Relaxed structures: MnFe2PtNi2

In MnFe2PtNi2, every Ni atom was replaced by Co or Pd. Each began in the structure of MnFe2PtNi2, and the atoms and the lattice relaxed within its symmetry.

MnFe2PtNi2 (C2/m), spin-polarized, relaxed in r2SCAN (VASP):
{"group": "C2/m", "cell": {"a": 8.141, "b": 3.701, "c": 5.19, "beta": 105.45}, "sites": [["Fe", "4i", 0.1743, 0.5, 0.3321], ["Mn", "2a", 0, 0, 0], ["Ni", "4i", 0.167, 0.5, 0.8407], ["Pt", "2c", 0, 0, 0.5]]}

MnFe2PtPd2 (C2/m), spin-polarized, relaxed in r2SCAN (VASP):
{"group": "C2/m", "cell": {"a": 8.29, "b": 3.943, "c": 5.38, "beta": 104.07}, "sites": [["Fe", "4i", 0.1762, 0.5, 0.3522], ["Mn", "2a", 0, 0, 0], ["Pd", "4i", 0.1613, 0.5, 0.8403], ["Pt", "2c", 0, 0, 0.5]]}

MnFe2PtPd2 (C2/m), held on the lattice of MnFe2PtNi2, spin-polarized, relaxed in PBEsol (GPAW):
{"group": "C2/m", "cell": {"a": 8.156, "b": 3.615, "c": 5.122, "beta": 108.23}, "sites": [["Fe", "4i", 0.1723, 0.5, 0.3432], ["Mn", "2a", 0, 0, 0], ["Pd", "4i", 0.1649, 0.5, 0.8379], ["Pt", "2c", 0, 0, 0.5]]}

MnFe2PtPd2 (C2/m), held on the lattice of MnFe2PtNi2, spin-polarized, relaxed in r2SCAN (VASP):
{"group": "C2/m", "cell": {"a": 8.14, "b": 3.7, "c": 5.19, "beta": 105.44}, "sites": [["Fe", "4i", 0.1751, 0.5, 0.3474], ["Mn", "2a", 0, 0, 0], ["Pd", "4i", 0.1636, 0.5, 0.8393], ["Pt", "2c", 0, 0, 0.5]]}
